Relaxed structures from a DFT study of C on Al's site in Al2O3 (R-3c)

They can include metastable forms and reference structures, such as a clean host or a free molecule. Learned potentials proposed many of the starting structures, and made any amorphous part.

A periodic cell (Al31CO48, charge -1), relaxed in HSE06:
80
Lattice="-4.7595 -8.2436 0 -9.5189 0 0 -4.7595 -2.7479 -8.6638" pbc="T T T"
Al -9.616 -8.147 -8.515
Al -14.292 -8.249 -8.407
Al -11.91 -4.153 -8.412
Al -7.1 -4.101 -8.413
O -13.471 -4.417 -7.651
O -6.511 -2.551 -7.654
O -8.846 -9.684 -7.583
O -13.406 -9.611 -7.582
O -16.005 -8.419 -7.579
O -11.187 -8.318 -7.601
O -13.572 -6.826 -7.572
O -8.791 -6.78 -7.59
O -10.95 -5.513 -7.584
O -6.227 -5.496 -7.575
O -8.783 -4.236 -7.584
O -11.217 -2.621 -7.56
C -4.665 -2.383 -7.031
Al -11.935 -6.865 -6.733
Al -7.128 -6.878 -6.734
Al -9.496 -2.757 -6.733
Al -11.844 -9.647 -6.258
Al -9.523 -5.509 -6.256
Al -14.275 -5.359 -6.273
Al -16.584 -9.673 -6.129
O -14.948 -9.733 -5.393
O -7.875 -8.168 -5.436
O -12.616 -8.138 -5.413
O -15.206 -6.886 -5.429
O -10.438 -6.862 -5.402
O -12.614 -5.611 -5.406
O -7.878 -5.637 -5.415
O -10.229 -4.014 -5.413
O -8.051 -2.763 -5.419
O -10.307 -9.646 -5.32
O -5.511 -4.119 -5.263
O -12.675 -2.711 -5.253
Al -14.252 -8.223 -4.579
Al -9.522 -8.24 -4.552
Al -7.129 -4.14 -4.567
Al -11.874 -4.132 -4.538
Al -4.755 -2.76 -4.276
Al -11.889 -6.872 -4.101
Al -7.128 -6.881 -4.101
Al -9.492 -2.747 -4.077
O -6.209 -8.259 -3.259
O -13.545 -6.981 -3.252
O -8.782 -6.984 -3.261
O -8.595 -4.138 -3.258
O -6.406 -2.868 -3.251
O -10.985 -8.215 -3.2
O -11.156 -5.397 -3.229
O -6.438 -5.421 -3.207
O -3.804 -4.131 -3.221
O -11.107 -2.875 -3.185
O -8.773 -1.251 -3.242
O -4.04 -1.262 -3.241
Al -4.759 -5.489 -2.459
Al -9.502 -5.503 -2.404
Al -7.121 -1.397 -2.417
Al -2.387 -1.391 -2.412
Al -7.134 -4.121 -1.956
Al -9.507 -8.271 -1.95
Al -14.283 -8.247 -1.923
Al -11.901 -4.124 -1.914
O -7.876 -8.364 -1.114
O -12.638 -8.343 -1.058
O -10.217 -6.771 -1.092
O -5.502 -6.736 -1.103
O -8.068 -5.494 -1.093
O -10.257 -4.262 -1.057
O -5.477 -4.201 -1.11
O -7.854 -2.658 -1.133
O -3.102 -2.639 -1.072
O -10.435 -1.369 -1.075
O -5.688 -1.362 -1.063
O -12.829 -5.528 -1.046
Al -11.821 -6.892 -0.298
Al -7.177 -6.873 -0.254
Al -9.487 -2.766 -0.227
Al -4.743 -2.715 -0.238

A periodic cell (Al31CO48, charge -2, net moment 1 μB), relaxed in HSE06:
80
Lattice="-4.7595 -8.2436 0 -9.5189 0 0 -4.7595 -2.7479 -8.6638" pbc="T T T"
Al -11.719 -4.091 -8.475
Al -9.509 -8.263 -8.388
Al -14.265 -8.217 -8.414
Al -7.15 -4.075 -8.395
O -14.053 -3.281 -7.835
O -13.422 -9.534 -7.569
O -8.432 -9.398 -7.612
O -15.85 -8.266 -7.592
O -11.164 -8.326 -7.571
O -13.546 -6.686 -7.602
O -8.767 -6.727 -7.584
O -10.939 -5.512 -7.586
O -6.189 -5.461 -7.584
O -8.813 -4.223 -7.58
O -11.109 -2.597 -7.603
O -6.692 -2.584 -7.608
C -13.378 -4.085 -7.322
Al -11.909 -6.866 -6.728
Al -7.127 -6.881 -6.738
Al -9.491 -2.687 -6.73
Al -16.766 -9.67 -6.264
Al -11.776 -9.676 -6.259
Al -9.51 -5.484 -6.26
Al -14.326 -5.456 -6.128
O -15.03 -9.726 -5.403
O -12.626 -8.136 -5.417
O -7.856 -8.117 -5.396
O -15.204 -6.876 -5.391
O -10.433 -6.855 -5.411
O -12.619 -5.641 -5.37
O -7.869 -5.605 -5.404
O -10.238 -4.016 -5.407
O -8.082 -2.736 -5.384
O -10.288 -9.661 -5.299
O -5.557 -4.109 -5.251
O -12.733 -2.774 -5.337
Al -14.275 -8.259 -4.576
Al -9.518 -8.244 -4.572
Al -11.888 -4.126 -4.561
Al -7.163 -4.116 -4.529
Al -4.761 -2.752 -4.298
Al -11.903 -6.875 -4.091
Al -7.139 -6.877 -4.082
Al -9.531 -2.74 -4.102
O -8.793 -6.964 -3.252
O -11.161 -5.383 -3.259
O -4.03 -1.255 -3.258
O -10.976 -8.209 -3.218
O -6.21 -8.244 -3.24
O -13.559 -6.979 -3.242
O -6.447 -5.416 -3.178
O -8.613 -4.117 -3.231
O -3.833 -4.115 -3.246
O -11.146 -2.86 -3.214
O -6.438 -2.86 -3.209
O -8.793 -1.257 -3.245
Al -9.526 -5.501 -2.402
Al -4.761 -5.478 -2.398
Al -7.137 -1.36 -2.434
Al -2.398 -1.368 -2.415
Al -9.514 -8.239 -1.952
Al -11.923 -4.11 -1.962
Al -14.264 -8.234 -1.899
Al -7.128 -4.109 -1.911
O -12.563 -8.337 -1.117
O -7.886 -8.345 -1.13
O -5.481 -6.764 -1.059
O -10.241 -6.746 -1.101
O -12.814 -5.467 -1.136
O -8.069 -5.47 -1.066
O -10.265 -4.249 -1.114
O -5.483 -4.23 -1.067
O -3.094 -2.633 -1.075
O -10.448 -1.393 -1.108
O -5.64 -1.396 -1.097
O -7.891 -2.609 -1.049
Al -9.583 -2.817 -0.304
Al -7.168 -6.875 -0.204
Al -11.89 -6.8 -0.221
Al -4.713 -2.775 -0.231

A periodic cell (Al31CO48, charge -3), relaxed in HSE06:
80
Lattice="-4.7595 -8.2436 0 -9.5189 0 0 -4.7595 -2.7479 -8.6638" pbc="T T T"
Al -9.5 -8.279 -8.375
Al -14.271 -8.186 -8.412
Al -11.721 -4.059 -8.397
Al -7.094 -4.061 -8.383
O -14.183 -3.638 -8.103
O -13.418 -9.51 -7.57
O -8.453 -9.475 -7.628
O -15.867 -8.271 -7.595
O -11.157 -8.313 -7.564
O -13.526 -6.703 -7.612
O -8.757 -6.746 -7.575
O -10.901 -5.525 -7.576
O -6.234 -5.492 -7.587
O -8.783 -4.22 -7.572
O -11.056 -2.553 -7.6
O -6.675 -2.548 -7.603
C -13.338 -4.182 -7.338
Al -11.911 -6.853 -6.719
Al -7.113 -6.876 -6.734
Al -9.463 -2.675 -6.73
Al -16.769 -9.683 -6.278
Al -11.77 -9.655 -6.253
Al -9.503 -5.485 -6.259
Al -14.302 -5.39 -6.132
O -15.025 -9.717 -5.396
O -12.621 -8.137 -5.402
O -7.856 -8.119 -5.406
O -15.192 -6.852 -5.394
O -10.419 -6.855 -5.398
O -7.875 -5.604 -5.39
O -10.234 -4.01 -5.412
O -8.079 -2.724 -5.382
O -10.285 -9.647 -5.295
O -12.595 -5.661 -5.334
O -12.745 -2.774 -5.343
O -5.586 -4.085 -5.238
Al -14.28 -8.241 -4.556
Al -9.512 -8.237 -4.563
Al -11.89 -4.127 -4.566
Al -7.177 -4.108 -4.516
Al -4.77 -2.747 -4.301
Al -11.898 -6.875 -4.075
Al -7.135 -6.864 -4.086
Al -9.538 -2.724 -4.101
O -6.224 -8.229 -3.261
O -4.039 -1.249 -3.258
O -10.972 -8.209 -3.207
O -13.558 -6.981 -3.228
O -8.789 -6.959 -3.249
O -11.154 -5.381 -3.241
O -6.45 -5.406 -3.171
O -8.618 -4.108 -3.238
O -3.84 -4.122 -3.249
O -11.167 -2.873 -3.249
O -6.433 -2.85 -3.201
O -8.792 -1.25 -3.235
Al -9.52 -5.487 -2.393
Al -4.761 -5.482 -2.392
Al -7.136 -1.362 -2.396
Al -2.414 -1.367 -2.438
Al -11.92 -4.101 -1.955
Al -9.522 -8.231 -1.937
Al -7.128 -4.093 -1.899
Al -14.263 -8.257 -1.838
O -10.535 -1.436 -1.238
O -12.536 -8.315 -1.13
O -7.898 -8.332 -1.124
O -5.488 -6.762 -1.055
O -10.237 -6.725 -1.1
O -12.813 -5.465 -1.126
O -8.065 -5.465 -1.074
O -10.256 -4.218 -1.104
O -5.482 -4.235 -1.063
O -7.887 -2.611 -1.074
O -3.124 -2.641 -1.093
O -5.64 -1.383 -1.069
Al -9.579 -2.738 -0.275
Al -7.18 -6.864 -0.201
Al -11.886 -6.805 -0.222
Al -4.711 -2.772 -0.223

A periodic cell (Al31CO48, charge -4, net moment 1 μB), relaxed in HSE06:
80
Lattice="-4.7595 -8.2436 0 -9.5189 0 0 -4.7595 -2.7479 -8.6638" pbc="T T T"
Al -14.268 -8.263 -8.451
Al -9.679 -8.112 -8.452
Al -11.844 -4.151 -8.439
Al -7.157 -4.161 -8.442
O -11.419 -8.256 -7.715
O -13.546 -4.302 -7.725
O -6.434 -2.624 -7.73
O -13.382 -9.651 -7.632
O -15.866 -8.346 -7.63
O -13.594 -6.767 -7.622
O -8.754 -6.677 -7.637
O -10.964 -5.524 -7.597
O -6.238 -5.508 -7.574
O -8.779 -4.24 -7.607
O -11.04 -2.732 -7.592
C -8.544 -9.827 -7.495
O -9.386 -8.927 -6.938
Al -11.987 -6.874 -6.744
Al -7.083 -6.924 -6.733
Al -9.458 -2.76 -6.742
Al -11.779 -9.666 -6.286
Al -9.502 -5.525 -6.288
Al -14.304 -5.387 -6.274
Al -16.62 -9.797 -6.202
O -12.62 -8.147 -5.454
O -10.427 -6.906 -5.453
O -12.603 -5.588 -5.501
O -8.021 -2.826 -5.51
O -14.958 -9.785 -5.434
O -7.756 -8.149 -5.423
O -15.166 -6.864 -5.444
O -7.868 -5.641 -5.422
O -10.219 -4.066 -5.408
O -5.511 -4.117 -5.295
O -12.709 -2.785 -5.224
O -10.461 -9.761 -5.114
Al -9.454 -8.348 -4.777
Al -7.121 -4.152 -4.571
Al -11.884 -4.172 -4.546
Al -14.25 -8.261 -4.409
Al -4.76 -2.803 -4.22
Al -11.871 -6.934 -4.123
Al -7.115 -6.913 -4.118
Al -9.496 -2.777 -4.125
O -6.252 -8.265 -3.353
O -13.48 -6.935 -3.378
O -8.724 -1.37 -3.388
O -8.802 -6.999 -3.307
O -11.15 -5.413 -3.287
O -8.595 -4.176 -3.295
O -4.005 -1.277 -3.272
O -11.026 -8.225 -3.166
O -6.414 -5.466 -3.19
O -3.823 -4.176 -3.213
O -11.098 -2.882 -3.183
O -6.426 -2.932 -3.209
Al -4.715 -5.664 -2.419
Al -9.517 -5.538 -2.447
Al -7.236 -1.371 -2.433
Al -2.285 -1.312 -2.442
Al -9.533 -8.293 -2.04
Al -7.113 -4.141 -1.971
Al -11.924 -4.126 -1.946
O -7.89 -8.365 -1.151
O -10.238 -6.78 -1.115
O -12.815 -5.507 -1.09
O -8.101 -5.509 -1.149
O -10.259 -4.259 -1.117
O -5.487 -4.21 -1.094
O -7.871 -2.696 -1.126
O -3.094 -2.634 -1.099
O -5.667 -1.41 -1.109
O -12.6 -8.414 -0.995
O -5.507 -6.74 -0.982
O -10.438 -1.379 -0.984
Al -7.22 -6.875 -0.276
Al -9.502 -2.815 -0.261
Al -4.736 -2.729 -0.278
Al -11.856 -6.87 -0.211
Al -9.506 -0.023 -0.071

A periodic cell (Al31CO48, charge -5), relaxed in HSE06:
80
Lattice="-4.7595 -8.2436 0 -9.5189 0 0 -4.7595 -2.7479 -8.6638" pbc="T T T"
Al -14.261 -2.771 -8.647
Al -14.256 -8.275 -8.468
Al -9.589 -8.21 -8.382
Al -7.163 -4.165 -8.449
Al -11.843 -4.128 -8.423
O -11.416 -8.258 -7.758
O -13.376 -9.659 -7.651
O -13.544 -4.333 -7.706
O -6.446 -2.637 -7.714
O -15.831 -8.317 -7.643
O -13.587 -6.78 -7.636
O -8.73 -6.699 -7.63
O -10.957 -5.527 -7.599
O -6.239 -5.505 -7.574
O -8.781 -4.25 -7.607
O -11.044 -2.728 -7.567
C -8.591 -9.735 -7.549
Al -11.981 -6.886 -6.762
O -9.515 -8.911 -6.743
Al -7.062 -6.929 -6.737
Al -9.45 -2.747 -6.742
Al -16.663 -9.825 -6.262
Al -11.711 -9.675 -6.293
Al -9.496 -5.529 -6.288
Al -14.299 -5.386 -6.273
O -12.603 -8.152 -5.47
O -12.598 -5.586 -5.516
O -8.023 -2.831 -5.51
O -14.967 -9.778 -5.443
O -7.713 -8.144 -5.436
O -15.154 -6.855 -5.446
O -10.427 -6.904 -5.447
O -7.867 -5.64 -5.419
O -10.221 -4.067 -5.416
O -5.519 -4.116 -5.294
O -12.726 -2.778 -5.229
O -10.553 -9.797 -4.97
Al -9.435 -8.417 -4.931
Al -11.89 -4.168 -4.571
Al -7.125 -4.153 -4.554
Al -14.247 -8.258 -4.428
Al -4.764 -2.815 -4.186
Al -11.858 -6.937 -4.123
Al -7.127 -6.914 -4.113
Al -9.497 -2.774 -4.139
O -6.246 -8.261 -3.36
O -13.481 -6.927 -3.4
O -8.723 -1.369 -3.392
O -8.8 -6.989 -3.299
O -11.139 -5.396 -3.318
O -8.6 -4.17 -3.298
O -3.998 -1.272 -3.279
O -6.415 -5.47 -3.192
O -3.824 -4.166 -3.24
O -6.425 -2.962 -3.162
O -11.095 -2.863 -3.191
O -11.068 -8.203 -3.111
Al -9.52 -5.533 -2.455
Al -4.712 -5.67 -2.404
Al -7.243 -1.37 -2.418
Al -2.285 -1.296 -2.442
Al -9.545 -8.281 -2.063
Al -11.91 -4.1 -1.982
Al -7.097 -4.155 -1.943
O -7.894 -8.364 -1.152
O -12.769 -5.478 -1.197
O -8.102 -5.51 -1.159
O -10.247 -6.766 -1.113
O -5.464 -4.251 -1.071
O -10.252 -4.242 -1.137
O -7.869 -2.694 -1.118
O -3.098 -2.633 -1.104
O -5.666 -1.411 -1.099
O -12.614 -8.396 -0.952
O -5.518 -6.769 -1.021
O -10.438 -1.376 -0.971
Al -7.205 -6.873 -0.291
Al -9.501 -2.815 -0.26
Al -4.743 -2.761 -0.279
Al -11.918 -6.777 -0.21

A periodic cell (Al31CO48, charge +1), relaxed in DD-RSH-CAM:
80
Lattice="-4.7595 -8.2436 0 -9.5189 0 0 -4.7595 -2.7479 -8.6638" pbc="T T T"
Al -9.593 -8.206 -8.478
Al -7.133 -4.21 -8.479
Al -11.824 -4.076 -8.479
Al -14.275 -8.245 -8.394
O -8.871 -9.887 -7.614
O -13.268 -9.641 -7.577
O -15.986 -8.418 -7.578
O -11.182 -8.37 -7.574
O -8.815 -6.787 -7.578
O -13.571 -6.673 -7.576
O -10.985 -5.459 -7.578
O -6.195 -5.503 -7.574
O -8.748 -4.243 -7.577
O -13.642 -3.857 -7.614
O -6.035 -2.742 -7.614
C -4.756 -2.748 -7.595
O -11.173 -2.616 -7.574
Al -7.169 -6.913 -6.723
Al -11.915 -6.823 -6.723
Al -9.464 -2.757 -6.723
Al -9.517 -5.497 -6.232
Al -16.625 -9.71 -6.137
Al -11.834 -9.546 -6.137
Al -14.371 -5.48 -6.137
O -14.952 -9.742 -5.411
O -7.889 -8.177 -5.444
O -12.645 -8.084 -5.41
O -15.233 -6.914 -5.41
O -10.462 -6.847 -5.407
O -12.65 -5.57 -5.443
O -7.873 -5.643 -5.407
O -10.214 -4.004 -5.407
O -8.011 -2.748 -5.443
O -10.309 -9.655 -5.271
O -5.521 -4.106 -5.271
O -12.72 -2.734 -5.271
Al -14.277 -8.246 -4.567
Al -9.528 -8.241 -4.546
Al -11.886 -4.117 -4.546
Al -7.136 -4.135 -4.546
Al -4.757 -2.749 -4.255
Al -11.897 -6.861 -4.079
Al -7.145 -6.877 -4.079
Al -9.507 -2.753 -4.079
O -6.213 -8.265 -3.254
O -13.565 -6.973 -3.254
O -8.772 -1.251 -3.254
O -10.974 -8.195 -3.199
O -8.776 -6.982 -3.233
O -11.173 -5.394 -3.233
O -6.45 -5.41 -3.199
O -8.6 -4.113 -3.233
O -3.821 -4.138 -3.208
O -11.124 -2.883 -3.199
O -6.428 -2.865 -3.208
O -4.023 -1.243 -3.208
Al -9.516 -5.498 -2.413
Al -4.784 -5.485 -2.443
Al -7.112 -1.358 -2.444
Al -2.375 -1.405 -2.444
Al -14.276 -8.244 -1.968
Al -9.476 -8.263 -1.932
Al -11.933 -4.149 -1.933
Al -7.141 -4.079 -1.932
O -12.608 -8.33 -1.091
O -10.181 -6.768 -1.066
O -5.52 -6.76 -1.091
O -8.085 -5.436 -1.065
O -10.284 -4.289 -1.066
O -5.499 -4.229 -1.069
O -3.105 -2.655 -1.069
O -10.422 -1.405 -1.091
O -5.667 -1.366 -1.069
O -7.814 -8.358 -1.022
O -12.844 -5.542 -1.022
O -7.892 -2.594 -1.022
Al -11.802 -6.874 -0.304
Al -7.182 -6.788 -0.304
Al -9.567 -2.83 -0.304
Al -4.757 -2.749 -0.233

A periodic cell (Al31CO48, net moment 1 μB), relaxed in DD-RSH-CAM:
80
Lattice="-4.7595 -8.2436 0 -9.5189 0 0 -4.7595 -2.7479 -8.6638" pbc="T T T"
Al -9.556 -8.24 -8.463
Al -7.121 -4.16 -8.462
Al -11.871 -4.093 -8.463
Al -14.275 -8.246 -8.403
O -8.776 -9.844 -7.649
O -13.278 -9.643 -7.581
O -15.984 -8.408 -7.582
O -11.166 -8.361 -7.579
O -8.807 -6.783 -7.577
O -13.567 -6.68 -7.582
O -10.986 -5.47 -7.576
O -6.209 -5.494 -7.579
O -8.757 -4.236 -7.576
O -13.652 -3.96 -7.649
O -6.123 -2.681 -7.65
O -11.174 -2.634 -7.581
C -4.756 -2.748 -7.388
Al -7.154 -6.902 -6.722
Al -11.916 -6.842 -6.722
Al -9.483 -2.748 -6.721
Al -16.68 -9.709 -6.182
Al -11.807 -9.594 -6.181
Al -9.516 -5.497 -6.237
Al -14.341 -5.432 -6.181
O -14.973 -9.742 -5.422
O -7.888 -8.165 -5.434
O -12.633 -8.103 -5.422
O -15.224 -6.893 -5.423
O -10.458 -6.847 -5.404
O -12.638 -5.578 -5.432
O -7.876 -5.638 -5.402
O -10.217 -4.01 -5.403
O -8.024 -2.753 -5.432
O -10.313 -9.643 -5.257
O -5.53 -4.116 -5.258
O -12.708 -2.735 -5.258
Al -14.277 -8.244 -4.59
Al -9.527 -8.237 -4.539
Al -11.885 -4.117 -4.539
Al -7.138 -4.136 -4.538
Al -4.757 -2.751 -4.271
Al -11.902 -6.862 -4.084
Al -7.141 -6.881 -4.085
Al -9.507 -2.75 -4.086
O -6.21 -8.261 -3.259
O -13.562 -6.977 -3.259
O -8.778 -1.252 -3.261
O -10.978 -8.194 -3.197
O -8.78 -6.977 -3.233
O -11.168 -5.391 -3.234
O -6.451 -5.414 -3.197
O -8.601 -4.12 -3.233
O -3.816 -4.137 -3.208
O -11.121 -2.881 -3.197
O -6.429 -2.868 -3.209
O -4.026 -1.241 -3.21
Al -9.517 -5.497 -2.402
Al -4.777 -5.484 -2.438
Al -7.117 -1.364 -2.439
Al -2.38 -1.399 -2.438
Al -14.275 -8.244 -1.957
Al -9.491 -8.26 -1.926
Al -11.921 -4.137 -1.925
Al -7.136 -4.094 -1.925
O -12.606 -8.346 -1.108
O -10.207 -6.765 -1.063
O -5.506 -6.751 -1.11
O -8.075 -5.462 -1.063
O -10.267 -4.267 -1.062
O -5.492 -4.236 -1.067
O -3.104 -2.644 -1.066
O -10.437 -1.396 -1.11
O -5.677 -1.37 -1.067
O -7.832 -8.353 -1.044
O -12.831 -5.528 -1.044
O -7.886 -2.612 -1.044
Al -11.847 -6.887 -0.28
Al -7.145 -6.821 -0.278
Al -9.556 -2.782 -0.28
Al -4.757 -2.749 -0.235

A periodic cell (Al31CO48, charge -1), relaxed in DD-RSH-CAM:
80
Lattice="-4.7595 -8.2436 0 -9.5189 0 0 -4.7595 -2.7479 -8.6638" pbc="T T T"
Al -9.627 -8.13 -8.526
Al -14.291 -8.252 -8.41
Al -11.908 -4.158 -8.409
Al -7.103 -4.098 -8.411
O -13.457 -4.453 -7.655
O -6.549 -2.544 -7.66
O -8.869 -9.665 -7.588
O -13.418 -9.61 -7.584
O -16.009 -8.421 -7.58
O -11.19 -8.316 -7.601
O -13.572 -6.841 -7.577
O -8.791 -6.775 -7.591
O -10.944 -5.513 -7.582
O -6.224 -5.493 -7.571
O -8.788 -4.24 -7.585
O -11.224 -2.617 -7.558
C -4.653 -2.354 -7.057
Al -11.94 -6.866 -6.737
Al -7.127 -6.88 -6.732
Al -9.493 -2.759 -6.733
Al -11.848 -9.647 -6.255
Al -9.524 -5.511 -6.253
Al -14.272 -5.354 -6.275
Al -16.569 -9.67 -6.112
O -14.942 -9.736 -5.384
O -7.874 -8.168 -5.433
O -12.614 -8.133 -5.411
O -15.21 -6.888 -5.422
O -10.441 -6.864 -5.401
O -12.61 -5.614 -5.404
O -7.876 -5.639 -5.416
O -10.226 -4.012 -5.412
O -8.055 -2.765 -5.42
O -10.313 -9.642 -5.312
O -5.507 -4.121 -5.257
O -12.668 -2.707 -5.242
Al -14.25 -8.222 -4.576
Al -9.524 -8.241 -4.55
Al -7.127 -4.14 -4.568
Al -11.872 -4.13 -4.536
Al -4.754 -2.758 -4.28
Al -11.886 -6.874 -4.099
Al -7.126 -6.883 -4.099
Al -9.489 -2.748 -4.073
O -6.205 -8.258 -3.253
O -13.546 -6.985 -3.251
O -8.782 -6.986 -3.263
O -8.593 -4.139 -3.259
O -6.408 -2.872 -3.253
O -10.984 -8.218 -3.2
O -11.154 -5.397 -3.232
O -6.436 -5.418 -3.212
O -3.797 -4.141 -3.22
O -11.106 -2.878 -3.183
O -4.037 -1.258 -3.24
O -8.774 -1.249 -3.237
Al -4.758 -5.494 -2.461
Al -9.501 -5.505 -2.406
Al -7.121 -1.401 -2.419
Al -2.385 -1.39 -2.408
Al -9.507 -8.273 -1.954
Al -7.134 -4.12 -1.961
Al -14.283 -8.247 -1.916
Al -11.901 -4.124 -1.914
O -7.88 -8.366 -1.121
O -12.636 -8.341 -1.051
O -10.213 -6.771 -1.098
O -5.504 -6.729 -1.102
O -8.069 -5.497 -1.101
O -10.256 -4.262 -1.058
O -5.479 -4.199 -1.111
O -7.849 -2.658 -1.14
O -3.1 -2.637 -1.071
O -10.438 -1.369 -1.067
O -5.691 -1.361 -1.064
O -12.828 -5.529 -1.042
Al -11.806 -6.888 -0.307
Al -7.186 -6.876 -0.256
Al -9.479 -2.773 -0.226
Al -4.743 -2.71 -0.239

A periodic cell (Al31CO48, charge -2, net moment 1 μB), relaxed in DD-RSH-CAM:
80
Lattice="-4.7595 -8.2436 0 -9.5189 0 0 -4.7595 -2.7479 -8.6638" pbc="T T T"
Al -11.709 -4.088 -8.477
Al -9.505 -8.263 -8.388
Al -14.263 -8.215 -8.413
Al -7.153 -4.072 -8.395
O -14.054 -3.298 -7.825
O -13.426 -9.535 -7.576
O -8.418 -9.393 -7.62
O -15.847 -8.26 -7.6
O -11.16 -8.333 -7.569
O -13.542 -6.686 -7.605
O -8.766 -6.723 -7.583
O -10.934 -5.511 -7.585
O -6.187 -5.457 -7.586
O -8.813 -4.227 -7.579
O -11.11 -2.594 -7.599
O -6.701 -2.579 -7.616
C -13.376 -4.089 -7.323
Al -11.907 -6.87 -6.728
Al -7.125 -6.881 -6.742
Al -9.49 -2.683 -6.732
Al -16.771 -9.669 -6.261
Al -11.774 -9.679 -6.26
Al -9.511 -5.481 -6.259
Al -14.33 -5.458 -6.118
O -15.025 -9.729 -5.404
O -12.625 -8.132 -5.415
O -7.857 -8.112 -5.399
O -15.206 -6.877 -5.389
O -10.433 -6.856 -5.412
O -12.618 -5.643 -5.369
O -7.869 -5.609 -5.405
O -10.24 -4.012 -5.405
O -8.083 -2.739 -5.387
O -10.292 -9.662 -5.292
O -12.728 -2.767 -5.324
O -5.556 -4.111 -5.237
Al -14.275 -8.262 -4.576
Al -9.52 -8.245 -4.57
Al -11.887 -4.127 -4.556
Al -7.166 -4.119 -4.526
Al -4.759 -2.75 -4.299
Al -11.903 -6.873 -4.093
Al -7.139 -6.874 -4.081
Al -9.53 -2.74 -4.104
O -8.793 -6.967 -3.254
O -11.16 -5.382 -3.259
O -4.03 -1.247 -3.254
O -10.977 -8.21 -3.218
O -6.211 -8.244 -3.242
O -13.559 -6.984 -3.243
O -6.446 -5.413 -3.174
O -8.613 -4.12 -3.235
O -3.83 -4.117 -3.244
O -11.146 -2.862 -3.213
O -6.446 -2.864 -3.206
O -8.794 -1.254 -3.245
Al -9.525 -5.503 -2.404
Al -4.756 -5.48 -2.396
Al -7.139 -1.362 -2.435
Al -2.397 -1.367 -2.414
Al -9.515 -8.238 -1.954
Al -11.926 -4.11 -1.966
Al -14.268 -8.231 -1.9
Al -7.13 -4.108 -1.91
O -12.567 -8.342 -1.116
O -7.889 -8.348 -1.134
O -5.479 -6.759 -1.056
O -10.241 -6.741 -1.103
O -12.812 -5.465 -1.139
O -8.069 -5.471 -1.066
O -10.265 -4.251 -1.12
O -5.482 -4.234 -1.067
O -3.097 -2.63 -1.077
O -10.45 -1.392 -1.107
O -5.642 -1.393 -1.093
O -7.894 -2.608 -1.049
Al -9.589 -2.826 -0.314
Al -7.173 -6.877 -0.206
Al -11.888 -6.797 -0.225
Al -4.713 -2.778 -0.231

A periodic cell (Al31CO48, charge -3), relaxed in DD-RSH-CAM:
80
Lattice="-4.7595 -8.2436 0 -9.5189 0 0 -4.7595 -2.7479 -8.6638" pbc="T T T"
Al -9.497 -8.278 -8.377
Al -14.268 -8.186 -8.411
Al -11.713 -4.061 -8.398
Al -7.1 -4.057 -8.384
O -14.174 -3.672 -8.104
O -13.42 -9.512 -7.577
O -8.435 -9.454 -7.636
O -15.859 -8.263 -7.601
O -11.155 -8.319 -7.562
O -13.524 -6.705 -7.619
O -8.757 -6.742 -7.577
O -10.893 -5.526 -7.576
O -6.239 -5.491 -7.59
O -8.785 -4.221 -7.573
O -11.059 -2.553 -7.597
O -6.69 -2.546 -7.613
C -13.335 -4.196 -7.339
Al -11.91 -6.853 -6.72
Al -7.113 -6.877 -6.738
Al -9.465 -2.671 -6.731
Al -16.772 -9.683 -6.277
Al -11.765 -9.658 -6.254
Al -9.502 -5.484 -6.26
Al -14.304 -5.39 -6.12
O -15.017 -9.719 -5.395
O -12.621 -8.131 -5.402
O -7.859 -8.117 -5.408
O -10.419 -6.856 -5.399
O -15.196 -6.849 -5.393
O -7.873 -5.604 -5.391
O -10.234 -4.009 -5.409
O -8.08 -2.727 -5.385
O -10.292 -9.645 -5.278
O -12.59 -5.664 -5.328
O -12.734 -2.762 -5.319
O -5.584 -4.093 -5.216
Al -14.282 -8.241 -4.557
Al -9.515 -8.235 -4.56
Al -11.887 -4.124 -4.561
Al -7.177 -4.109 -4.512
Al -4.769 -2.748 -4.3
Al -11.896 -6.872 -4.076
Al -7.138 -6.864 -4.088
Al -9.536 -2.725 -4.103
O -6.226 -8.227 -3.266
O -4.038 -1.239 -3.255
O -10.973 -8.209 -3.204
O -13.559 -6.983 -3.231
O -8.792 -6.959 -3.25
O -11.152 -5.379 -3.24
O -6.45 -5.407 -3.169
O -8.617 -4.113 -3.241
O -3.832 -4.127 -3.245
O -11.163 -2.876 -3.245
O -6.444 -2.852 -3.197
O -8.795 -1.247 -3.237
Al -9.521 -5.488 -2.392
Al -4.759 -5.484 -2.391
Al -7.142 -1.363 -2.395
Al -2.413 -1.365 -2.437
Al -11.92 -4.101 -1.957
Al -9.524 -8.229 -1.939
Al -7.127 -4.096 -1.9
Al -14.266 -8.256 -1.843
O -10.545 -1.426 -1.238
O -12.54 -8.319 -1.128
O -7.907 -8.333 -1.128
O -5.483 -6.762 -1.055
O -10.239 -6.722 -1.102
O -12.812 -5.463 -1.131
O -8.067 -5.466 -1.074
O -10.254 -4.218 -1.106
O -5.479 -4.236 -1.065
O -7.888 -2.616 -1.083
O -3.127 -2.641 -1.095
O -5.646 -1.379 -1.064
Al -9.587 -2.739 -0.287
Al -7.182 -6.867 -0.204
Al -11.885 -6.8 -0.223
Al -4.71 -2.774 -0.222
